Relaxed structures: WTiSi2

In WTiSi2, every Ti atom was replaced by Zr, Mo or Hf. Each began in the structure of WTiSi2, and the atoms and the lattice relaxed within its symmetry.

WTiSi2 (Imm2), relaxed in r2SCAN (our DFT code):
{"group": "Imm2", "cell": {"a": 3.117, "b": 7.828, "c": 4.792}, "sites": [["Si", "4d", 0, 0.2443, 0.6219], ["Ti", "2a", 0, 0, 0.9824], ["W", "2b", 0, 0.5, 0.9767]]}

WTiSi2 (Imm2), relaxed in rMS-RPBEl (VASP):
{"group": "Imm2", "cell": {"a": 3.101, "b": 7.897, "c": 4.786}, "sites": [["Si", "4d", 0, 0.2443, 0.6223], ["Ti", "2a", 0, 0, 0.982], ["W", "2b", 0, 0.5, 0.9764]]}

WTiSi2 (Imm2), relaxed in r2SCAN+D3(BJ)-ATM+SOC (our DFT code):
{"group": "Imm2", "cell": {"a": 3.103, "b": 7.815, "c": 4.769}, "sites": [["Si", "4d", 0, 0.2447, 0.6218], ["Ti", "2a", 0, 0, 0.9824], ["W", "2b", 0, 0.5, 0.9771]]}

WTiSi2 (Imm2), relaxed in HSE06 (our DFT code):
{"group": "Imm2", "cell": {"a": 3.113, "b": 7.814, "c": 4.77}, "sites": [["Si", "4d", 0, 0.2439, 0.6222], ["Ti", "2a", 0, 0, 0.982], ["W", "2b", 0, 0.5, 0.9766]]}

WTiSi2 (Imm2), relaxed in HISS (our DFT code):
{"group": "Imm2", "cell": {"a": 3.112, "b": 7.776, "c": 4.735}, "sites": [["Si", "4d", 0, 0.244, 0.6215], ["Ti", "2a", 0, 0, 0.9825], ["W", "2b", 0, 0.5, 0.9776]]}

WZrSi2 (Imm2), relaxed in PBEsol (our DFT code):
{"group": "Imm2", "cell": {"a": 3.219, "b": 7.956, "c": 5.03}, "sites": [["Si", "4d", 0, 0.2364, 0.6158], ["W", "2b", 0, 0.5, 0.9806], ["Zr", "2a", 0, 0, 0.9908]]}

WZrSi2 (Imm2), relaxed in rMS-RPBEl (VASP):
{"group": "Imm2", "cell": {"a": 3.23, "b": 8.025, "c": 5.047}, "sites": [["Si", "4d", 0, 0.2358, 0.6149], ["W", "2b", 0, 0.5, 0.9815], ["Zr", "2a", 0, 0, 0.9916]]}

WZrSi2 (Imm2), relaxed in r2SCAN+D3(BJ)-ATM+SOC (our DFT code):
{"group": "Imm2", "cell": {"a": 3.266, "b": 7.794, "c": 5.144}, "sites": [["Si", "4d", 0, 0.2341, 0.6167], ["W", "2b", 0, 0.5, 0.9785], ["Zr", "2a", 0, 0, 0.991]]}

WZrSi2 (Imm2), relaxed in HSE06 (our DFT code):
{"group": "Imm2", "cell": {"a": 3.271, "b": 7.773, "c": 5.154}, "sites": [["Si", "4d", 0, 0.2332, 0.6174], ["W", "2b", 0, 0.5, 0.9776], ["Zr", "2a", 0, 0, 0.9906]]}

WZrSi2 (Imm2), relaxed in HISS (our DFT code):
{"group": "Imm2", "cell": {"a": 3.272, "b": 7.749, "c": 5.122}, "sites": [["Si", "4d", 0, 0.233, 0.6166], ["W", "2b", 0, 0.5, 0.9787], ["Zr", "2a", 0, 0, 0.9911]]}

WMoSi2 (Imm2), relaxed in PBEsol (our DFT code):
{"group": "Imm2", "cell": {"a": 3.097, "b": 7.013, "c": 5.375}, "sites": [["Mo", "2a", 0, 0, 0.9674], ["Si", "4d", 0, 0.2505, 0.6343], ["W", "2b", 0, 0.5, 0.967]]}

WMoSi2 (Imm2), relaxed in rMS-RPBEl (VASP):
{"group": "Imm2", "cell": {"a": 3.101, "b": 7.064, "c": 5.383}, "sites": [["Mo", "2a", 0, 0, 0.9675], ["Si", "4d", 0, 0.2502, 0.6343], ["W", "2b", 0, 0.5, 0.9668]]}

WMoSi2 (Imm2), relaxed in r2SCAN+D3(BJ)-ATM+SOC (our DFT code):
{"group": "Imm2", "cell": {"a": 3.113, "b": 6.978, "c": 5.402}, "sites": [["Mo", "2a", 0, 0, 0.9675], ["Si", "4d", 0, 0.2503, 0.6343], ["W", "2b", 0, 0.5, 0.9669]]}

WMoSi2 (Imm2), relaxed in HSE06 (our DFT code):
{"group": "Imm2", "cell": {"a": 3.104, "b": 6.98, "c": 5.392}, "sites": [["Mo", "2a", 0, 0, 0.9674], ["Si", "4d", 0, 0.2506, 0.6343], ["W", "2b", 0, 0.5, 0.967]]}

WMoSi2 (Imm2), relaxed in HISS (our DFT code):
{"group": "Imm2", "cell": {"a": 3.094, "b": 6.959, "c": 5.361}, "sites": [["Mo", "2a", 0, 0, 0.9674], ["Si", "4d", 0, 0.2506, 0.6343], ["W", "2b", 0, 0.5, 0.9671]]}

WHfSi2 (Imm2), relaxed in PBEsol (our DFT code):
{"group": "Imm2", "cell": {"a": 3.188, "b": 7.944, "c": 4.994}, "sites": [["Hf", "2a", 0, 0, 0.9879], ["Si", "4d", 0, 0.2381, 0.6185], ["W", "2b", 0, 0.5, 0.9781]]}

WHfSi2 (Imm2), relaxed in rMS-RPBEl (VASP):
{"group": "Imm2", "cell": {"a": 3.194, "b": 8.017, "c": 4.989}, "sites": [["Hf", "2a", 0, 0, 0.9886], ["Si", "4d", 0, 0.2379, 0.6177], ["W", "2b", 0, 0.5, 0.9791]]}

WHfSi2 (Imm2), relaxed in r2SCAN+D3(BJ)-ATM+SOC (our DFT code):
{"group": "Imm2", "cell": {"a": 3.218, "b": 7.83, "c": 5.063}, "sites": [["Hf", "2a", 0, 0, 0.9879], ["Si", "4d", 0, 0.2371, 0.6188], ["W", "2b", 0, 0.5, 0.9775]]}

WHfSi2 (Imm2), relaxed in HSE06 (our DFT code):
{"group": "Imm2", "cell": {"a": 3.245, "b": 7.786, "c": 5.101}, "sites": [["Hf", "2a", 0, 0, 0.9888], ["Si", "4d", 0, 0.2353, 0.6185], ["W", "2b", 0, 0.5, 0.9772]]}

WHfSi2 (Imm2), relaxed in HISS (our DFT code):
{"group": "Imm2", "cell": {"a": 3.242, "b": 7.766, "c": 5.063}, "sites": [["Hf", "2a", 0, 0, 0.989], ["Si", "4d", 0, 0.2353, 0.618], ["W", "2b", 0, 0.5, 0.9779]]}

WMoSi2 (Imm2), held on the lattice of WTiSi2, relaxed in r2SCAN (our DFT code):
{"group": "Imm2", "cell": {"a": 3.116, "b": 7.828, "c": 4.793}, "sites": [["Mo", "2a", 0, 0, 0.9746], ["Si", "4d", 0, 0.25, 0.6266], ["W", "2b", 0, 0.5, 0.9751]]}

WMoSi2 (Imm2), held on the lattice of WTiSi2, relaxed in PBEsol (our DFT code):
{"group": "Imm2", "cell": {"a": 3.085, "b": 7.84, "c": 4.769}, "sites": [["Mo", "2a", 0, 0, 0.9744], ["Si", "4d", 0, 0.2503, 0.6268], ["W", "2b", 0, 0.5, 0.9749]]}

WMoSi2 (Imm2), held on the lattice of WTiSi2, relaxed in rMS-RPBEl (VASP):
{"group": "Imm2", "cell": {"a": 3.101, "b": 7.896, "c": 4.786}, "sites": [["Mo", "2a", 0, 0, 0.9745], ["Si", "4d", 0, 0.2501, 0.6268], ["W", "2b", 0, 0.5, 0.9749]]}

WMoSi2 (Imm2), held on the lattice of WTiSi2, relaxed in r2SCAN+D3(BJ)-ATM+SOC (our DFT code):
{"group": "Imm2", "cell": {"a": 3.104, "b": 7.816, "c": 4.769}, "sites": [["Mo", "2a", 0, 0, 0.9749], ["Si", "4d", 0, 0.2501, 0.6263], ["W", "2b", 0, 0.5, 0.9754]]}

WMoSi2 (Imm2), held on the lattice of WTiSi2, relaxed in HSE06 (our DFT code):
{"group": "Imm2", "cell": {"a": 3.113, "b": 7.812, "c": 4.77}, "sites": [["Mo", "2a", 0, 0, 0.9746], ["Si", "4d", 0, 0.2504, 0.6263], ["W", "2b", 0, 0.5, 0.9758]]}

WMoSi2 (Imm2), held on the lattice of WTiSi2, relaxed in HISS (our DFT code):
{"group": "Imm2", "cell": {"a": 3.112, "b": 7.775, "c": 4.736}, "sites": [["Mo", "2a", 0, 0, 0.9751], ["Si", "4d", 0, 0.2505, 0.6255], ["W", "2b", 0, 0.5, 0.9769]]}
